PbZn3Se4 (P-43m)

PbZn3Se4 was modelled from PbZn3S4 (P-43m; itself made from CdZn3S4 by substitution) by replacing S by Se.

Method
HSE06: hybrid DFT (our DFT code), gave the structure
r2SCAN: meta-GGA DFT (our DFT code), relaxed for itself
r2SCAN+rVV10+SOC: meta-GGA DFT (our DFT code), relaxed for itself
HISS+SOC: hybrid DFT (our DFT code), relaxed for itself

Computing times, on virtual CPUs of a shared AMD EPYC server
Method | k-points | One run
HSE06 (our DFT code) | 5×5×5 | 71 s on 4 CPUs
r2SCAN (our DFT code) | 5×5×5 | 33 s on 1 CPU
r2SCAN+rVV10+SOC (our DFT code) | 5×5×5 | 42 s on 2 CPUs
TM (VASP) | 5×5×5 | not given
HISS+SOC (our DFT code) | 3×3×3 | 2.6 min on 4 CPUs
One run is the wall time to compute the 8-atom cell from scratch, at fixed geometry with those k-points, plus any analysis of its bands, orbitals and charges, which differs between methods. Semilocal runs correct the energies, forces and stresses of HISS+SOC (our DFT code) for a coarse k-mesh, and a single run's time leaves them out.

HISS is a doubly range-separated hybrid on PBE, with exact exchange only at middle range.

Structure
{"space_group": "P-43m (No. 215)", "abc_angstrom": [5.998, 5.998, 5.998], "angles": [90, 90, 90], "sites": [["Se", "4e", 0.2765, 0.2765, 0.2765], ["Zn", "3c", 0, 0.5, 0.5], ["Pb", "1a", 0, 0, 0]]}

Zn has 4 Se at 2.52 Å; Pb has 4 Se at 2.87 Å.

Properties
Property | HSE06 | r2SCAN | r2SCAN+rVV10+SOC | HISS+SOC
Band gap (eV) | 0.90 | 0.50 | 0.39 | 1.05
Formation energy (eV/atom) | −0.649 | −0.635 | −0.580 | n/a
Volume per atom (Å³) | 26.97 | 26.57 | 26.13 | 26.43
Harmonic-mean electron mass (m_e) | n/a | 0.242 | 0.242 | 0.255
Harmonic-mean hole mass (m_e) | n/a | 0.68 | 0.55 | 0.53
Highest TO phonon at Γ (cm⁻¹) | 183 | 184 | n/a | n/a

In HSE06 the gap is indirect. PBEsol in our DFT code disagrees on the band gap, giving 0.08 eV. TM in the program VASP disagrees on the formation energy, giving −0.412 eV/atom.

Stability
At 0 K, HSE06 finds no imaginary vibration at the zone centre, though PBEsol in our DFT code finds almost no stiffness against one strain.